Relaxed structures from a DFT study of Cl on N's site in AlN (P63mc)

They can include metastable forms, forms that only their symmetry keeps from distorting, and reference structures, such as a clean host or a free molecule. Many lattices were held, and may come from another functional.

A supercell with the defect (36 Al, 1 Cl and 35 N atoms, charge +2), relaxed in r2SCAN:
72
Lattice="9.3154 0 0 4.6577 8.0673 0 0 0 9.952" pbc="T T T"
Al 4.658 4.482 0.006
Cl 9.313 1.791 1.806
N 3.114 1.793 1.9
N 6.198 1.793 1.9
N 4.656 4.48 1.903
N 7.753 4.488 1.9
N 10.873 4.488 1.9
N 6.211 7.159 1.9
N 9.313 7.169 1.905
N 12.415 7.159 1.9
Al 4.658 0.9 2.482
Al 3.117 3.592 2.5
Al 6.199 3.592 2.5
Al 4.658 6.261 2.5
Al 7.76 6.273 2.482
Al 10.871 6.273 2.482
Al 1.821 0.742 2.633
Al 7.495 0.742 2.633
Al 9.316 3.895 2.633
N 1.559 0.897 4.448
N 4.66 0.898 4.375
N 7.762 0.897 4.448
N 3.11 3.589 4.389
N 6.211 3.589 4.389
N 9.318 3.592 4.449
N 4.66 6.275 4.389
N 7.766 6.277 4.376
N 10.87 6.277 4.376
Al 3.136 1.815 5.005
Al 6.18 1.815 5.005
Al 9.316 1.793 5.046
Al 4.658 4.482 4.989
Al 7.729 4.498 5.005
Al 10.902 4.498 5.005
Al 6.207 7.134 5.005
Al 12.425 7.134 5.005
Al 9.316 7.171 4.984
N 3.125 1.801 6.877
N 6.187 1.802 6.877
N 4.656 4.48 6.884
N 7.741 4.493 6.877
N 10.886 4.493 6.877
N 6.21 7.145 6.877
N 12.417 7.145 6.877
N 9.313 7.169 6.88
N 9.313 1.791 6.994
Al 1.626 0.854 7.414
Al 7.689 0.854 7.414
Al 9.315 3.671 7.414
Al 4.658 0.892 7.48
Al 3.115 3.591 7.481
Al 6.201 3.591 7.481
Al 4.658 6.263 7.481
Al 7.767 6.277 7.48
Al 10.864 6.277 7.48
N 1.588 0.879 9.311
N 7.732 0.88 9.311
Al 9.316 1.793 9.317
N 9.318 3.626 9.311
N 4.66 0.898 9.375
N 3.105 3.586 9.378
N 6.216 3.586 9.378
N 4.66 6.28 9.378
N 7.766 6.277 9.375
N 10.87 6.277 9.375
Al 3.108 1.794 9.939
Al 6.208 1.794 9.939
Al 7.761 4.484 9.939
Al 10.87 4.484 9.939
Al 6.212 7.169 9.939
Al 9.316 7.171 9.949
Al 12.42 7.169 9.939

A supercell with the defect (96 Al, 1 Cl and 95 N atoms, charge +2), relaxed in r2SCAN:
192
Lattice="12.4205 0 0 6.2102 10.7565 0 0 0 14.928" pbc="T T T"
Al 4.66 4.483 0.002
Al 7.76 4.483 0.002
Al 6.21 7.168 0.002
Cl 12.421 1.793 1.803
N 3.134 1.793 1.898
N 6.21 1.804 1.894
N 9.286 1.794 1.898
N 4.655 4.48 1.904
N 7.764 4.48 1.904
N 10.851 4.507 1.898
N 13.988 4.507 1.898
N 6.21 7.172 1.904
N 9.305 7.165 1.894
N 12.42 7.168 1.906
N 15.536 7.165 1.894
N 7.776 9.833 1.898
N 17.064 9.833 1.898
N 10.865 9.861 1.906
N 13.975 9.861 1.906
Al 4.701 0.897 2.493
Al 7.72 0.897 2.493
Al 3.118 3.593 2.507
Al 6.21 3.593 2.494
Al 9.302 3.593 2.507
Al 4.664 6.271 2.493
Al 7.756 6.271 2.493
Al 10.846 6.312 2.494
Al 13.995 6.312 2.493
Al 6.21 8.949 2.507
Al 9.337 8.926 2.493
Al 15.505 8.926 2.493
Al 12.421 8.964 2.495
Al 1.843 0.728 2.621
Al 10.578 0.729 2.621
Al 12.42 3.921 2.621
N 1.563 0.891 4.426
N 4.655 0.899 4.391
N 7.767 0.899 4.391
N 10.859 0.891 4.426
N 3.102 3.584 4.403
N 6.211 3.585 4.39
N 9.32 3.584 4.403
N 12.421 3.598 4.426
N 4.658 6.275 4.39
N 7.764 6.275 4.39
N 10.869 6.271 4.391
N 13.974 6.271 4.391
N 6.211 8.968 4.402
N 9.313 8.966 4.391
N 12.421 8.964 4.389
N 15.53 8.966 4.391
Al 3.127 1.806 5.028
Al 6.21 1.797 4.99
Al 9.294 1.806 5.028
Al 12.421 1.793 5.017
Al 4.664 4.485 4.988
Al 7.756 4.486 4.988
Al 10.846 4.494 5.028
Al 13.995 4.494 5.028
Al 6.21 7.164 4.988
Al 9.312 7.169 4.99
Al 12.421 7.175 4.988
Al 15.53 7.169 4.99
Al 7.763 9.835 5.028
Al 17.079 9.835 5.028
Al 10.871 9.858 4.988
Al 13.97 9.859 4.988
N 3.103 1.792 6.908
N 6.21 1.793 6.881
N 9.317 1.792 6.908
N 12.42 1.792 6.9
N 4.658 4.482 6.88
N 7.762 4.482 6.881
N 10.869 4.48 6.908
N 13.971 4.48 6.908
N 6.21 7.17 6.88
N 9.315 7.17 6.881
N 12.42 7.171 6.88
N 15.525 7.17 6.881
N 7.762 9.861 6.908
N 10.868 9.86 6.88
N 13.973 9.86 6.879
N 17.078 9.861 6.908
Al 1.552 0.897 7.504
Al 4.665 0.891 7.48
Al 7.756 0.891 7.48
Al 10.869 0.897 7.504
Al 3.114 3.591 7.486
Al 6.21 3.586 7.475
Al 9.306 3.591 7.486
Al 12.421 3.585 7.504
Al 4.658 6.274 7.475
Al 7.762 6.274 7.475
Al 10.869 6.284 7.48
Al 13.972 6.284 7.48
Al 6.21 8.953 7.486
Al 9.324 8.96 7.48
Al 12.421 8.964 7.474
Al 15.518 8.96 7.48
N 1.547 0.901 9.411
N 4.663 0.893 9.37
N 7.759 0.893 9.37
N 10.875 0.901 9.411
N 3.112 3.59 9.373
N 6.211 3.586 9.37
N 9.31 3.59 9.373
N 12.421 3.578 9.411
N 4.658 6.275 9.37
N 7.764 6.275 9.37
N 10.869 6.281 9.37
N 13.973 6.281 9.37
N 6.211 8.957 9.373
N 9.322 8.962 9.37
N 12.421 8.964 9.369
N 15.52 8.962 9.37
Al 3.123 1.8 9.949
Al 9.297 1.8 9.949
Al 10.853 4.494 9.949
Al 13.988 4.494 9.949
Al 7.766 9.841 9.949
Al 17.075 9.841 9.949
Al 6.21 1.795 9.959
Al 12.421 1.793 10.002
Al 4.664 4.485 9.962
Al 7.757 4.485 9.962
Al 6.21 7.164 9.962
Al 9.314 7.17 9.959
Al 12.421 7.175 9.96
Al 15.527 7.17 9.959
Al 10.872 9.858 9.96
Al 13.97 9.858 9.96
N 3.131 1.802 11.841
N 9.289 1.802 11.841
N 10.846 4.499 11.841
N 13.994 4.499 11.841
N 7.767 9.833 11.841
N 17.073 9.833 11.841
N 6.21 1.796 11.857
N 4.661 4.484 11.859
N 7.759 4.484 11.859
N 6.21 7.166 11.859
N 9.312 7.169 11.857
N 12.42 7.172 11.859
N 15.529 7.169 11.857
N 10.868 9.859 11.859
N 13.972 9.859 11.859
N 12.42 1.792 11.996
Al 1.635 0.849 12.376
Al 10.786 0.849 12.376
Al 4.673 0.895 12.441
Al 7.748 0.895 12.441
Al 3.116 3.592 12.438
Al 6.21 3.588 12.444
Al 9.305 3.592 12.438
Al 12.42 3.681 12.376
Al 4.66 6.273 12.444
Al 7.761 6.273 12.444
Al 10.862 6.289 12.441
Al 13.979 6.289 12.441
Al 6.21 8.952 12.438
Al 9.325 8.952 12.441
Al 12.421 8.964 12.445
Al 15.517 8.952 12.441
N 1.591 0.875 14.284
N 4.662 0.895 14.342
N 7.76 0.896 14.342
N 10.831 0.875 14.284
Al 12.421 1.793 14.253
N 3.102 3.584 14.345
N 6.211 3.587 14.345
N 9.32 3.584 14.345
N 12.421 3.63 14.284
N 4.659 6.274 14.345
N 7.762 6.274 14.345
N 10.868 6.279 14.342
N 13.974 6.279 14.342
N 6.211 8.969 14.345
N 9.319 8.962 14.342
N 12.421 8.964 14.347
N 15.523 8.962 14.342
Al 3.116 1.793 14.912
Al 6.21 1.797 14.92
Al 9.305 1.793 14.912
Al 10.863 4.492 14.911
Al 13.978 4.491 14.912
Al 9.312 7.169 14.92
Al 12.421 7.174 14.926
Al 15.529 7.169 14.92
Al 7.768 9.851 14.911
Al 10.87 9.859 14.926
Al 13.971 9.859 14.926
Al 17.073 9.851 14.912

A supercell with the defect (36 Al, 1 Cl and 35 N atoms, charge +2), relaxed in HSE06 with r2SCAN's correction to the forces for the k-mesh:
72
Lattice="9.3133 0 0 4.6567 8.0656 0 0 0 9.9491" pbc="T T T"
Al 4.657 4.481 0.006
Cl 9.311 1.79 1.807
N 3.113 1.793 1.899
N 6.196 1.793 1.899
N 4.655 4.479 1.903
N 7.752 4.486 1.899
N 10.871 4.487 1.9
N 6.21 7.157 1.9
N 9.311 7.167 1.905
N 12.413 7.157 1.9
Al 4.657 0.9 2.48
Al 3.116 3.591 2.499
Al 6.198 3.591 2.499
Al 4.657 6.26 2.499
Al 7.758 6.271 2.48
Al 10.869 6.271 2.48
Al 1.824 0.739 2.634
Al 7.49 0.739 2.634
Al 9.313 3.898 2.634
N 1.56 0.896 4.447
N 4.66 0.897 4.374
N 7.759 0.896 4.447
N 3.109 3.588 4.387
N 6.21 3.588 4.388
N 9.316 3.592 4.447
N 4.66 6.273 4.388
N 7.765 6.276 4.374
N 10.867 6.276 4.374
Al 3.136 1.815 5.004
Al 6.178 1.815 5.004
Al 9.314 1.793 5.041
Al 4.657 4.481 4.988
Al 7.727 4.497 5.004
Al 10.9 4.497 5.004
Al 6.206 7.132 5.004
Al 12.422 7.132 5.004
Al 9.314 7.17 4.982
N 3.124 1.801 6.875
N 6.185 1.801 6.875
N 4.654 4.479 6.882
N 7.739 4.492 6.875
N 10.884 4.492 6.875
N 6.208 7.143 6.875
N 12.414 7.143 6.875
N 9.311 7.167 6.878
N 9.311 1.79 6.989
Al 1.626 0.854 7.41
Al 7.688 0.854 7.41
Al 9.313 3.669 7.41
Al 4.657 0.892 7.478
Al 3.114 3.59 7.479
Al 6.199 3.59 7.479
Al 4.657 6.262 7.479
Al 7.765 6.276 7.478
Al 10.862 6.276 7.478
N 1.588 0.88 9.308
N 7.731 0.88 9.308
Al 9.314 1.793 9.317
N 9.316 3.625 9.308
N 4.66 0.898 9.373
N 3.105 3.586 9.376
N 6.214 3.586 9.376
N 4.659 6.279 9.376
N 7.764 6.276 9.373
N 10.868 6.276 9.373
Al 3.108 1.793 9.935
Al 6.207 1.793 9.935
Al 7.76 4.483 9.935
Al 10.868 4.483 9.935
Al 6.21 7.167 9.936
Al 9.314 7.17 9.946
Al 12.418 7.167 9.936

A supercell with the defect (36 Al, 1 Cl and 35 N atoms, charge +2), relaxed in PBEsol with r2SCAN's correction to the forces for the k-mesh:
72
Lattice="9.3391 0 0 4.6695 8.0879 0 0 0 9.9644" pbc="T T T"
Al 4.67 4.494 0.005
Cl 9.337 1.795 1.802
N 3.121 1.8 1.901
N 6.213 1.8 1.901
N 4.667 4.491 1.906
N 7.771 4.498 1.901
N 10.902 4.498 1.901
N 6.225 7.175 1.901
N 9.337 7.187 1.907
N 12.449 7.176 1.901
Al 4.669 0.902 2.482
Al 3.125 3.601 2.501
Al 6.214 3.601 2.501
Al 4.67 6.277 2.501
Al 7.78 6.289 2.482
Al 10.899 6.289 2.482
Al 1.828 0.742 2.639
Al 7.511 0.742 2.639
Al 9.339 3.908 2.639
N 4.673 0.9 4.38
N 3.118 3.599 4.394
N 6.227 3.599 4.394
N 4.673 6.291 4.394
N 7.787 6.294 4.38
N 10.898 6.294 4.38
N 1.563 0.899 4.459
N 7.782 0.899 4.459
N 9.342 3.601 4.459
Al 3.145 1.82 5.01
Al 6.195 1.82 5.01
Al 4.67 4.494 4.995
Al 7.748 4.51 5.011
Al 10.931 4.51 5.01
Al 6.223 7.151 5.011
Al 9.34 7.19 4.988
Al 12.456 7.151 5.011
Al 9.34 1.798 5.054
N 3.134 1.807 6.887
N 6.201 1.807 6.887
N 4.667 4.491 6.893
N 7.758 4.505 6.887
N 10.915 4.505 6.887
N 6.225 7.161 6.887
N 9.337 7.187 6.889
N 12.448 7.161 6.887
N 9.337 1.795 7.006
Al 1.631 0.855 7.42
Al 7.708 0.856 7.42
Al 9.339 3.681 7.42
Al 4.67 0.894 7.49
Al 3.123 3.6 7.49
Al 6.216 3.6 7.491
Al 4.669 6.279 7.491
Al 7.787 6.293 7.49
Al 10.891 6.293 7.49
N 1.594 0.881 9.323
N 7.752 0.882 9.323
Al 9.34 1.798 9.33
N 9.342 3.637 9.323
N 4.673 0.9 9.389
N 3.114 3.596 9.391
N 6.231 3.596 9.391
N 4.673 6.296 9.391
N 7.786 6.294 9.389
N 10.898 6.294 9.389
Al 7.782 4.495 9.95
Al 3.116 1.798 9.95
Al 6.225 1.798 9.95
Al 10.898 4.495 9.95
Al 6.227 7.187 9.95
Al 9.34 7.19 9.961
Al 12.452 7.188 9.95
